Relaxed structures from a DFT study of Si on O's site in CeO2 (Fm-3m)

They can include metastable forms and reference structures, such as a clean host or a free molecule. Learned potentials proposed many of the starting structures, and made any amorphous part.

A periodic cell (Ce20O39Si, charge +6), relaxed in DD-RSH-CAM:
60
Lattice="-2.7188 5.4377 8.1565 8.1565 5.4377 2.7188 -8.1565 5.4377 -2.7188" pbc="T T T"
O -4.696 7.073 -1.069
Ce -2.626 2.66 -0.079
Si -5.564 8.045 -0.093
Ce -2.571 8.143 0.027
Ce -5.303 5.072 0.121
O -6.548 7.082 0.772
O -4.623 8.977 0.85
O -1.303 4.184 1.32
O 1.328 6.653 1.329
O -1.33 6.902 1.338
O 1.332 9.524 1.35
O -4.019 3.822 1.368
O -4.048 6.554 1.448
O -1.531 9.557 1.361
O 1.638 3.486 1.639
Ce 2.727 5.656 2.68
Ce -0.311 2.907 2.815
Ce -2.769 5.491 2.754
Ce -0.016 8.159 2.77
Ce -2.583 10.96 2.788
Ce -5.472 8.115 2.906
O -4.09 9.55 3.894
O 4.192 6.53 4.046
O 1.441 6.932 4.041
O -1.524 4.092 4.116
O 1.131 4.207 4.146
O -1.332 6.795 4.117
O 6.985 6.85 4.079
O -4.094 6.876 4.13
O -6.774 9.422 4.134
O -1.359 9.498 4.125
O -9.505 9.552 4.066
O 1.345 9.618 4.08
O -1.29 12.239 4.104
O -3.997 12.252 4.077
Ce -5.361 10.743 5.316
Ce -0.003 5.418 5.444
Ce -2.696 8.101 5.449
Ce -2.769 13.623 5.446
Ce 2.795 8.095 5.47
Ce -0.091 10.825 5.468
O -4.03 9.44 6.69
O 1.361 9.468 6.655
O 1.291 12.184 6.652
O -4.099 6.702 6.798
O 1.421 6.732 6.845
O -6.715 9.608 6.801
O 4.008 9.554 6.818
O -4.282 12.162 6.804
O -1.491 12.292 6.801
O -1.389 6.849 6.946
O -1.328 9.605 6.858
Ce 0.124 8.25 7.857
Ce 2.685 10.852 8.134
Ce -2.835 10.969 8.068
Ce -0.071 13.607 8.116
O 1.431 9.624 9.328
O 1.312 12.369 9.494
O 4.13 9.444 9.565
Ce 5.365 10.789 10.783

A periodic cell (Ce20O39Si, charge +5, net moment 1 μB), relaxed in DD-RSH-CAM:
60
Lattice="-2.7188 5.4377 8.1565 8.1565 5.4377 2.7188 -8.1565 5.4377 -2.7188" pbc="T T T"
O -4.183 6.769 -1.371
Si -7.169 7.063 -1.155
Ce -2.645 2.716 -0.096
Ce -5.256 5.191 0.028
Ce -0.082 5.495 -0.021
Ce -2.829 8.131 0.045
O -6.885 6.792 0.418
O -0.605 1.407 1.327
O 1.281 3.201 1.327
O -4.01 4.037 1.348
O 4.02 4.136 1.348
O 1.387 9.403 1.339
O -1.429 9.558 1.316
O 1.336 6.514 1.385
O -4.18 6.786 1.418
O -1.422 6.877 1.386
O -4.124 9.52 1.4
O -1.37 4.18 1.481
Ce 0.023 8.149 2.746
Ce 2.848 5.54 2.775
Ce -2.808 5.588 2.753
Ce -5.392 8.27 2.802
Ce -2.718 10.797 2.783
Ce -0.377 3.159 3.122
O 4.349 6.762 4.023
O -4.078 6.865 4.127
O 1.51 6.867 4.063
O -9.524 9.431 4.082
O -4.056 9.525 4.088
O -6.791 9.556 4.14
O -1.345 9.562 4.071
O 1.402 9.566 4.1
O -4.076 12.209 4.089
O -1.398 12.344 4.115
O 1.251 4.152 4.153
O -1.281 6.907 4.165
O -1.567 4.321 4.285
Ce 2.804 8.192 5.416
Ce -0.074 10.83 5.444
Ce -5.441 10.857 5.447
Ce -2.665 8.141 5.506
Ce -2.853 13.508 5.469
Ce 0.038 5.557 5.554
O 1.317 12.286 6.547
O -4.093 6.715 6.808
O 1.436 6.836 6.765
O -6.691 9.452 6.814
O -4.016 9.467 6.829
O -1.279 9.548 6.78
O 4.022 9.542 6.769
O 1.404 9.578 6.752
O -4.155 12.175 6.84
O -1.442 12.212 6.829
O -1.322 6.771 6.943
Ce -2.806 16.006 7.946
Ce 0.252 8.245 7.981
Ce 2.718 10.909 8.113
Ce -0.018 13.543 8.091
O 1.355 12.265 9.442
O 3.983 9.415 9.459

A periodic cell (Ce20O39Si, charge +4), relaxed in DD-RSH-CAM:
60
Lattice="-2.7188 5.4377 8.1565 8.1565 5.4377 2.7188 -8.1565 5.4377 -2.7188" pbc="T T T"
O -4.076 6.79 -1.351
Si -7.112 7.003 -1.115
Ce -2.651 2.726 -0.098
Ce -5.279 5.212 0.007
Ce -2.805 8.135 0.034
O -6.901 6.835 0.531
O -4.035 4.032 1.338
O 4.017 4.141 1.348
O -1.408 9.578 1.335
O -0.614 1.422 1.399
O 1.272 3.205 1.385
O 1.328 6.452 1.4
O -4.181 6.785 1.421
O -1.421 6.886 1.355
O 1.397 9.308 1.352
O -4.118 9.513 1.389
O -1.396 4.187 1.458
Ce -2.811 5.587 2.74
Ce 0.017 8.14 2.73
Ce 2.841 5.524 2.777
Ce -5.402 8.263 2.781
Ce -2.707 10.81 2.777
Ce -0.368 3.139 3.09
O 4.352 6.757 4.018
O 1.259 4.174 4.149
O -4.081 6.87 4.133
O -1.299 6.888 4.088
O 1.502 6.879 4.073
O -9.513 9.466 4.089
O -6.787 9.533 4.131
O -4.06 9.54 4.06
O -1.352 9.552 4.082
O 1.388 9.581 4.106
O -4.092 12.232 4.081
O -1.423 12.34 4.13
O -1.572 4.309 4.275
Ce 2.784 8.204 5.421
Ce -0.066 10.827 5.439
Ce -5.434 10.868 5.438
Ce 0.026 5.557 5.526
Ce -2.668 8.138 5.485
Ce -2.842 13.527 5.476
O 1.334 12.255 6.55
O -4.103 6.716 6.832
O -1.344 6.809 6.801
O 1.409 6.816 6.779
O -6.695 9.465 6.806
O -4.023 9.468 6.804
O 1.383 9.542 6.768
O -1.295 9.565 6.803
O 4.011 9.558 6.771
O -4.105 12.173 6.822
O -1.413 12.232 6.836
Ce 0.202 8.202 8.017
Ce -2.768 16.065 7.981
Ce -2.789 10.919 8.128
Ce 2.71 10.893 8.122
Ce -0.01 13.544 8.087
O 1.349 12.269 9.438
O 3.999 9.428 9.476

A periodic cell (Ce20O39Si, charge +3, net moment 1 μB), relaxed in DD-RSH-CAM:
60
Lattice="-2.7188 5.4377 8.1565 8.1565 5.4377 2.7188 -8.1565 5.4377 -2.7188" pbc="T T T"
O -4.069 6.796 -1.357
Si -7.095 7.007 -1.112
Ce -2.597 2.693 -0.039
Ce -5.268 5.2 0.002
Ce -2.804 8.138 0.028
O -6.892 6.839 0.535
O 4.028 4.123 1.342
O -1.422 9.62 1.333
O -0.592 1.448 1.382
O 1.299 3.208 1.393
O -4.057 4.06 1.393
O 1.315 6.462 1.403
O -4.174 6.777 1.403
O -1.423 6.928 1.359
O 1.376 9.299 1.354
O -4.122 9.485 1.37
O -1.331 4.271 1.521
Ce -2.81 5.586 2.742
Ce 0.01 8.144 2.729
Ce 2.824 5.517 2.769
Ce -5.407 8.246 2.756
Ce -2.74 10.802 2.782
Ce -0.358 3.143 3.094
O -4.067 9.53 4.032
O 1.267 4.18 4.131
O 4.213 6.702 4.098
O -4.095 6.876 4.095
O -1.319 6.879 4.09
O 1.448 6.883 4.073
O -9.501 9.472 4.095
O -6.78 9.523 4.101
O -1.36 9.548 4.085
O 1.378 9.578 4.102
O -4.086 12.226 4.112
O -1.421 12.336 4.115
O -1.565 4.298 4.289
Ce 2.784 8.186 5.42
Ce -5.432 10.847 5.45
Ce -0.065 10.822 5.439
Ce 0.033 5.56 5.522
Ce -2.668 8.133 5.481
Ce -2.84 13.522 5.475
O 1.328 12.251 6.516
O -4.013 6.646 6.738
O -6.76 9.508 6.746
O -3.965 9.515 6.737
O -1.304 6.817 6.803
O 1.422 6.805 6.775
O 1.393 9.536 6.762
O 4.02 9.544 6.792
O -1.267 9.564 6.812
O -4.107 12.182 6.834
O -1.414 12.233 6.828
Ce 0.215 8.194 8.013
Ce -2.756 16.065 7.969
Ce -2.782 10.927 8.112
Ce 2.719 10.892 8.121
Ce 0.014 13.551 8.097
O 1.312 12.213 9.383
O 4.006 9.408 9.483

A periodic cell (Ce20O39Si, charge -2), relaxed in DD-RSH-CAM:
60
Lattice="-2.7188 5.4377 8.1565 8.1565 5.4377 2.7188 -8.1565 5.4377 -2.7188" pbc="T T T"
Si -6.798 6.799 -1.362
O -4.038 4.049 -1.337
Ce -2.69 2.667 0.005
Ce -2.75 8.106 -0.014
Ce -5.326 5.305 0.095
O -1.356 6.797 1.302
O -1.4 9.486 1.331
O -4.031 4.011 1.392
O -1.371 4.112 1.391
O 1.359 4.256 1.358
O -4.055 6.754 1.393
O 1.359 6.8 1.356
O 4.074 6.796 1.408
O 1.358 9.343 1.356
O -4.096 9.483 1.35
O -6.805 6.823 1.589
Ce 2.689 5.434 2.704
Ce -2.713 5.476 2.731
Ce -5.463 8.165 2.735
Ce 0.011 8.167 2.684
Ce -2.738 10.876 2.692
Ce -0.1 2.857 2.829
O -1.39 6.836 3.966
O 1.334 4.115 4.115
O -1.395 4.153 4.121
O -4.078 6.809 4.074
O 1.306 6.804 4.071
O 3.97 6.765 4.105
O 6.563 6.777 4.066
O -9.552 9.486 4.064
O -4.078 9.518 4.075
O 1.394 9.49 4.088
O -6.804 9.555 4.092
O -1.354 9.555 4.056
O -4.079 12.229 4.076
O -1.396 12.284 4.098
Ce 2.736 8.123 5.428
Ce -2.694 8.164 5.416
Ce 0.008 10.933 5.404
Ce -2.733 13.561 5.438
Ce -0.01 5.494 5.465
Ce -5.419 10.872 5.458
O -1.352 6.822 6.56
O 1.395 9.59 6.746
O -4.102 6.754 6.757
O 1.395 6.847 6.77
O -4.06 9.484 6.799
O 4.077 9.519 6.795
O -1.334 9.55 6.754
O -6.564 12.215 6.801
O -3.97 12.203 6.764
O -1.306 12.241 6.798
O 1.39 12.272 6.902
Ce 0.1 8.295 8.042
Ce 2.713 10.915 8.139
Ce -2.831 16.182 8.053
Ce -2.686 10.87 8.164
Ce -0.011 13.604 8.184
O 4.032 9.447 9.477
O 1.371 9.549 9.477

A periodic cell (Ce20O39Si, charge -2), relaxed in HSE06:
60
Lattice="-2.7188 5.4377 8.1565 8.1565 5.4377 2.7188 -8.1565 5.4377 -2.7188" pbc="T T T"
Si -6.796 6.799 -1.365
O -4.023 4.035 -1.338
Ce -2.681 2.67 -0.001
Ce 0.026 5.432 0.008
Ce -2.756 8.108 -0.005
Ce -5.319 5.296 0.113
O -1.357 6.792 1.324
O -1.414 9.473 1.331
O -4.042 4.02 1.395
O -1.387 4.118 1.373
O 1.359 4.212 1.356
O -4.052 6.769 1.405
O 1.359 6.8 1.356
O 4.075 6.791 1.389
O 1.36 9.387 1.356
O -4.109 9.488 1.351
O -6.808 6.822 1.525
Ce 2.692 5.433 2.705
Ce -2.713 5.477 2.734
Ce -5.468 8.173 2.731
Ce 0.011 8.167 2.689
Ce -2.734 10.865 2.686
Ce -0.118 2.868 2.837
O -1.377 6.835 4.001
O -9.534 9.481 4.049
O -1.355 9.55 4.044
O -1.401 4.144 4.113
O 1.335 4.129 4.13
O -4.078 6.808 4.074
O 1.327 6.809 4.072
O 4.005 6.766 4.092
O 6.627 6.78 4.065
O -6.803 9.549 4.106
O -4.079 9.519 4.075
O 1.376 9.484 4.103
O -4.079 12.23 4.075
O -1.409 12.268 4.101
Ce 2.738 8.122 5.428
Ce -2.69 8.173 5.419
Ce 0.002 10.931 5.396
Ce -2.737 13.56 5.439
Ce -0.002 5.491 5.471
Ce -5.422 10.864 5.464
O -1.35 6.819 6.622
O -4.105 6.769 6.746
O -1.334 9.564 6.739
O 1.407 6.831 6.768
O -4.047 9.488 6.799
O 4.077 9.519 6.794
O 1.397 9.58 6.757
O -6.626 12.217 6.804
O -4.004 12.205 6.776
O -1.327 12.245 6.797
O 1.377 12.27 6.868
Ce 0.116 8.302 8.036
Ce 2.713 10.916 8.134
Ce -0.011 13.604 8.179
O 4.041 9.458 9.473
O 1.387 9.555 9.496
Ce 5.319 10.735 10.756
